Crystal record: Sr2CoCr2O6 (I4/mmm)

The starting structure is that of Tl2Ba2CuO6 (I4/mmm), with Cu replaced by Co, Tl replaced by Cr, and Ba replaced by Sr.

VASP relaxed the atoms and the lattice in PBE+U, with PBE PAW potentials (O, Cr_pv, Co, Sr_sv), a 520 eV cutoff, Gaussian smearing of 0.05 eV, U = 3.7 eV on Cr d, U = 3.32 eV on Co d and 6×6×6 k-points along the computed cell's own vectors. r2SCAN was run once at that geometry, with no U, from the same starting spins. Its potential for Cr has the 3p shell in the core. The spins are collinear and spin–orbit coupling is left out, so no moment has an orbital part. An atom's moment is the part within a sphere round it, so the atoms' moments needn't add up to the cell's. In a test, such moments on V to Ni lay typically 0.2 to 0.4 μB from measured ordered moments. In a test, a search of spin orders like the one below ended with antiparallel spins for three in four known antiferromagnets, and with parallel ones for seven in eight ferromagnets.

Computing times, on virtual CPUs of a shared Intel Xeon server
Method | k-points | Work | Runs | Total CPU time
PBE+U (VASP) | 6×6×6 | 1 cell of 11 atoms, relaxed | 9 | 7.7 h
r2SCAN (VASP) | 6×6×6 | 1 cell of 11 atoms, fixed geometry | 1 | 19 min
A total includes any relaxation, mostly from another method's geometry, and further runs for band edges, spin states, other properties or references, whose cells and meshes can differ.

A machine-learned potential finds that the relaxed structure, once disturbed, distorts and gains about 109 meV per atom or more. In a metal, r2SCAN tends to overstate moments. The PBE+U formation energy is against the pure elements, each relaxed by the same method but with no U on Cr or Co. It includes the fitted corrections of Wang et al. (2021) that the Materials Project uses: −0.687 eV for each O, −1.999 eV for each Cr and −1.638 eV for each Co. In a test on known compounds, such values lay typically 0.05 eV per atom from measured enthalpies, and over 0.18 in one case of ten. It doesn't show whether the crystal is stable against other compounds.

Property | Method and value
Net spin moment of the 11-atom cell | PBE+U gives 9.57 μB, r2SCAN gives 9.97 μB
Formation energy | PBE+U gives −2.114 eV/atom
Volume | PBE+U gives 12.93 Å³ per atom

In PBE+U the state given has parallel spins, and no gap or one of under 0.1 eV. Its spins started with sizes of 4 μB on Cr and 4 μB on Co. The crystal was first relaxed from a start with parallel spins, and two other patterns of signs were then tried at that geometry. The first state is the one given. The nearest other had antiparallel spins that cancel, and lay 7 meV per atom of Co or Cr above it. So small a difference leaves the true order open. The relaxation kept the symmetry of the atoms and their starting spins. Any distortions of under 0.02 Å were then averaged out.

The crystal is tetragonal, I4/mmm (No. 139), with a = 3.590 Å, c = 22.072 Å. These and the sites are of the conventional cell, and the computed one has 11 atoms.

Element | Site | Position | Spin moment in PBE+U (μB) | Spin moment in r2SCAN (μB)
O | 4e | 0, 0, 0.2073 | −0.14 | −0.09
O | 4e | 0, 0, 0.3870 | 0.05 | 0.08
O | 4c | 0, 1/2, 0 | 0.09 | 0.18
Cr | 4e | 0, 0, 0.2980 | 3.53 | 3.47
Co | 2b | 0, 0, 1/2 | 2.08 | 2.26
Sr | 4e | 0, 0, 0.0903 | 0.00 | 0.00